Relaxed structures: SnGeS2

A uniaxial stress strained a sheet of SnGeS2 in its plane, at right angles to a shortest lattice vector. Positive strain is tensile. The atoms and the rest of the lattice relaxed, so that the only stress is the imposed one.

A sheet of SnGeS2, -1.5% uniaxial strain in its plane, at right angles to a shortest lattice vector, relaxed in rev-vdW-DF2 (VASP):
8
Lattice="0 3.8884 0 -4.2478 0 0 0 0 21.4472" pbc="T T F"
Ge -1.617 2.916 6.578
S -0.009 0.972 6.741
S -2.009 2.916 8.973
Sn -3.827 0.972 9.321
Sn -0.369 2.916 12.126
S -2.187 0.972 12.474
S -4.187 2.916 14.706
Ge -2.579 0.972 14.869

A sheet of SnGeS2, -0.75% uniaxial strain in its plane, at right angles to a shortest lattice vector, relaxed in rev-vdW-DF2 (VASP):
8
Lattice="0 3.8754 0 -4.2801 0 0 0 0 21.4472" pbc="T T F"
Ge -1.619 2.907 6.583
S -0.01 0.969 6.746
S -2.022 2.907 8.978
Sn -3.84 0.969 9.324
Sn -0.388 2.907 12.123
S -2.206 0.969 12.469
S -4.218 2.907 14.701
Ge -2.61 0.969 14.864

A sheet of SnGeS2, +0.75% uniaxial strain in its plane, at right angles to a shortest lattice vector, relaxed in rev-vdW-DF2 (VASP):
8
Lattice="0 3.8499 0 -4.3448 0 0 0 0 21.4472" pbc="T T F"
Ge -1.62 2.887 6.592
S -0.009 0.962 6.758
S -2.047 2.887 8.987
Sn -3.866 0.962 9.332
Sn -0.426 2.887 12.115
S -2.245 0.962 12.46
S -4.283 2.887 14.689
Ge -2.672 0.962 14.855

A sheet of SnGeS2, +1.5% uniaxial strain in its plane, at right angles to a shortest lattice vector, relaxed in rev-vdW-DF2 (VASP):
8
Lattice="0 3.8376 0 -4.3771 0 0 0 0 21.4472" pbc="T T F"
Ge -1.618 2.878 6.596
S -0.007 0.959 6.763
S -2.058 2.878 8.99
Sn -3.877 0.959 9.336
Sn -0.447 2.878 12.112
S -2.266 0.959 12.457
S -4.317 2.878 14.684
Ge -2.706 0.959 14.851

A sheet of SnGeS2, +1.5% uniaxial strain in its plane, at right angles to a shortest lattice vector, other dimensions held, relaxed in rev-vdW-DF2 (VASP):
8
Lattice="0 3.8628 0 -4.3771 0 0 0 0 21.4472" pbc="T T F"
Ge -1.625 2.897 6.605
S -0.018 0.966 6.769
S -2.067 2.897 8.996
Sn -3.882 0.966 9.338
Sn -0.442 2.897 12.11
S -2.257 0.966 12.451
S -4.306 2.897 14.678
Ge -2.699 0.966 14.842
